Relaxed structures: CaMg2Zn9

Films of CaMg2Zn9 with (100) faces were cut to different thicknesses. Each has the bulk's composition, and bare surfaces. Indices refer to the conventional cell of the ordered crystal (C2/m). The in-plane lattice was held at the bulk's, and all atoms relaxed.

CaMg2Zn9 (C2/m), relaxed in r2SCAN+D4:
{"group": "C2/m", "cell": {"a": 9.03, "b": 5.214, "c": 8.833, "beta": 109.96}, "sites": [["Ca", "2a", 0, 0, 0], ["Mg", "4i", 0.1424, 0, 0.4268], ["Zn", "2d", 0, 0.5, 0.5], ["Zn", "4i", 0.0871, 0.5, 0.2548], ["Zn", "4i", 0.1665, 0.5, 0.9996], ["Zn", "8j", 0.1662, 0.2468, 0.7454]]}

The (100) surface of CaMg2Zn9 (C2/m), 4.2 Å film, relaxed in r2SCAN:
12
Lattice="5.2343 0 0 0 8.8612 0 0 0 15.8366" pbc="T T F"
Zn 0 7.823 6.448
Zn 1.38 1.141 6.619
Zn 3.854 1.141 6.619
Mg 2.617 3.844 6.739
Zn 0 5.389 7.033
Zn 0 2.899 7.918
Ca 2.617 7.329 7.918
Zn 0 0.408 8.803
Mg 2.617 1.953 9.098
Zn 1.38 4.656 9.218
Zn 3.854 4.656 9.218
Zn 0 6.835 9.388

The (100) surface of CaMg2Zn9 (C2/m), 4.2 Å film, relaxed in PBEsol:
12
Lattice="5.2092 0 0 0 8.8153 0 0 0 15.8366" pbc="T T F"
Zn 0 7.787 6.453
Zn 1.373 1.136 6.612
Zn 3.837 1.136 6.612
Mg 2.605 3.837 6.725
Zn 0 5.362 7.026
Zn 0 2.884 7.918
Ca 2.605 7.291 7.918
Zn 0 0.405 8.811
Mg 2.605 1.93 9.112
Zn 1.373 4.631 9.224
Zn 3.837 4.631 9.224
Zn 0 6.796 9.384

The (100) surface of CaMg2Zn9 (C2/m), 4.2 Å film, relaxed in r2SCAN+D4:
12
Lattice="5.2138 0 0 0 8.8336 0 0 0 15.8366" pbc="T T F"
Zn 0 7.798 6.43
Zn 1.373 1.141 6.61
Zn 3.841 1.141 6.61
Mg 2.607 3.841 6.739
Zn 0 5.375 7.033
Zn 0 2.89 7.918
Ca 2.607 7.306 7.918
Zn 0 0.405 8.804
Mg 2.607 1.938 9.097
Zn 1.373 4.638 9.227
Zn 3.841 4.638 9.227
Zn 0 6.815 9.406

The (100) surface of CaMg2Zn9 (C2/m), 8.5 Å film, relaxed in r2SCAN:
24
Lattice="5.2343 0 0 0 8.8612 0 0 0 20.0821" pbc="T T F"
Zn 0 7.813 6.4
Zn 1.375 1.121 6.552
Zn 3.859 1.121 6.552
Mg 2.617 3.787 6.779
Zn 0 5.415 7.039
Zn 0 2.94 7.725
Ca 2.617 7.245 7.74
Zn 0 0.432 8.696
Mg 2.617 1.776 9.205
Zn 1.305 4.573 9.267
Zn 3.929 4.573 9.267
Zn 0 6.816 9.393
Zn 2.617 6.31 10.689
Zn 1.312 8.553 10.815
Zn 3.922 8.553 10.815
Mg 0 2.489 10.877
Zn 2.617 3.833 11.386
Ca 0 5.881 12.342
Zn 2.617 1.325 12.357
Zn 2.617 7.711 13.043
Mg 0 0.478 13.303
Zn 1.242 3.144 13.53
Zn 3.992 3.144 13.53
Zn 2.617 5.313 13.682

The (100) surface of CaMg2Zn9 (C2/m), 8.5 Å film, relaxed in PBEsol:
24
Lattice="5.2092 0 0 0 8.8153 0 0 0 20.0821" pbc="T T F"
Zn 0 7.769 6.423
Zn 1.368 1.113 6.553
Zn 3.841 1.113 6.553
Mg 2.605 3.787 6.773
Zn 0 5.382 7.048
Zn 0 2.921 7.737
Ca 2.605 7.215 7.767
Zn 0 0.438 8.702
Mg 2.605 1.762 9.196
Zn 1.301 4.545 9.271
Zn 3.909 4.545 9.271
Zn 0 6.78 9.387
Zn 2.605 6.278 10.695
Zn 1.304 8.514 10.811
Zn 3.905 8.514 10.811
Mg 0 2.481 10.886
Zn 2.605 3.805 11.38
Zn 2.605 1.322 12.345
Ca 0 5.843 12.315
Zn 2.605 7.676 13.034
Mg 0 0.456 13.309
Zn 1.237 3.13 13.529
Zn 3.973 3.13 13.529
Zn 2.605 5.29 13.659

The (100) surface of CaMg2Zn9 (C2/m), 8.5 Å film, relaxed in r2SCAN+D4:
24
Lattice="5.2138 0 0 0 8.8336 0 0 0 20.0821" pbc="T T F"
Zn 0 7.784 6.399
Zn 1.369 1.119 6.553
Zn 3.845 1.119 6.553
Mg 2.607 3.783 6.779
Zn 0 5.395 7.046
Zn 0 2.927 7.739
Ca 2.607 7.224 7.746
Zn 0 0.432 8.697
Mg 2.607 1.774 9.201
Zn 1.301 4.555 9.271
Zn 3.913 4.555 9.271
Zn 0 6.793 9.396
Zn 2.607 6.292 10.686
Zn 1.306 8.53 10.811
Zn 3.907 8.53 10.811
Mg 0 2.478 10.881
Zn 2.607 3.82 11.385
Zn 2.607 1.325 12.343
Ca 0 5.861 12.336
Zn 2.607 7.691 13.036
Mg 0 0.468 13.303
Zn 1.238 3.133 13.529
Zn 3.976 3.133 13.529
Zn 2.607 5.301 13.683

The (100) surface of CaMg2Zn9 (C2/m), 12.7 Å film, relaxed in r2SCAN:
36
Lattice="5.2343 0 0 0 8.8612 0 0 0 24.3276" pbc="T T F"
Zn 0 7.817 6.404
Zn 1.385 1.12 6.52
Zn 3.849 1.12 6.52
Mg 2.617 3.783 6.769
Zn 0 5.406 7.048
Zn 0 2.934 7.698
Ca 2.617 7.258 7.749
Zn 0 0.465 8.653
Mg 2.617 1.793 9.17
Zn 1.307 4.551 9.275
Zn 3.927 4.551 9.275
Zn 0 6.825 9.319
Zn 2.617 6.319 10.699
Zn 1.296 8.56 10.747
Zn 3.938 8.56 10.747
Mg 0 2.441 10.92
Zn 2.617 3.818 11.399
Zn 2.617 1.366 12.164
Ca 0 5.797 12.164
Zn 2.617 7.776 12.928
Mg 0 0.292 13.408
Zn 1.296 3.034 13.581
Zn 3.938 3.034 13.581
Zn 2.617 5.275 13.629
Zn 0 4.769 15.009
Zn 1.307 7.043 15.053
Zn 3.927 7.043 15.053
Mg 2.617 0.94 15.158
Zn 0 2.268 15.674
Ca 2.617 4.336 16.579
Zn 0 8.66 16.629
Zn 0 6.188 17.279
Mg 2.617 7.812 17.559
Zn 1.385 1.613 17.807
Zn 3.849 1.613 17.807
Zn 0 3.777 17.924

The (100) surface of CaMg2Zn9 (C2/m), 12.7 Å film, relaxed in PBEsol:
36
Lattice="5.2092 0 0 0 8.8153 0 0 0 24.3276" pbc="T T F"
Zn 0 7.773 6.432
Zn 1.377 1.114 6.535
Zn 3.832 1.114 6.535
Mg 2.605 3.782 6.776
Zn 0 5.375 7.069
Zn 0 2.916 7.722
Ca 2.605 7.229 7.785
Zn 0 0.468 8.673
Mg 2.605 1.777 9.174
Zn 1.303 4.525 9.287
Zn 3.906 4.525 9.287
Zn 0 6.786 9.329
Zn 2.605 6.286 10.708
Zn 1.289 8.516 10.754
Zn 3.92 8.516 10.754
Mg 0 2.441 10.93
Zn 2.605 3.798 11.402
Zn 2.605 1.359 12.164
Ca 0 5.767 12.164
Zn 2.605 7.736 12.925
Mg 0 0.278 13.398
Zn 1.289 3.018 13.574
Zn 3.92 3.018 13.574
Zn 2.605 5.248 13.62
Zn 0 4.748 14.998
Zn 1.303 7.009 15.04
Zn 3.906 7.009 15.04
Mg 2.605 0.942 15.154
Zn 0 2.251 15.655
Ca 2.605 4.305 16.542
Zn 0 8.618 16.605
Zn 0 6.159 17.258
Mg 2.605 7.752 17.552
Zn 1.377 1.605 17.793
Zn 3.832 1.605 17.793
Zn 0 3.761 17.895

The (100) surface of CaMg2Zn9 (C2/m), 12.7 Å film, relaxed in r2SCAN+D4:
36
Lattice="5.2138 0 0 0 8.8336 0 0 0 24.3276" pbc="T T F"
Zn 0 7.787 6.413
Zn 1.378 1.116 6.531
Zn 3.835 1.116 6.531
Mg 2.607 3.776 6.778
Zn 0 5.384 7.063
Zn 0 2.921 7.721
Ca 2.607 7.235 7.763
Zn 0 0.461 8.665
Mg 2.607 1.787 9.175
Zn 1.302 4.535 9.286
Zn 3.912 4.535 9.286
Zn 0 6.801 9.331
Zn 2.607 6.299 10.704
Zn 1.291 8.534 10.752
Zn 3.923 8.534 10.752
Mg 0 2.432 10.925
Zn 2.607 3.805 11.403
Zn 2.607 1.362 12.164
Ca 0 5.779 12.164
Zn 2.607 7.753 12.925
Mg 0 0.292 13.403
Zn 1.291 3.024 13.575
Zn 3.923 3.024 13.575
Zn 2.607 5.259 13.624
Zn 0 4.757 14.997
Zn 1.302 7.023 15.041
Zn 3.912 7.023 15.041
Mg 2.607 0.938 15.153
Zn 0 2.263 15.663
Ca 2.607 4.323 16.565
Zn 0 8.637 16.607
Zn 0 6.174 17.265
Mg 2.607 7.782 17.549
Zn 1.378 1.608 17.796
Zn 3.835 1.608 17.796
Zn 0 3.771 17.915
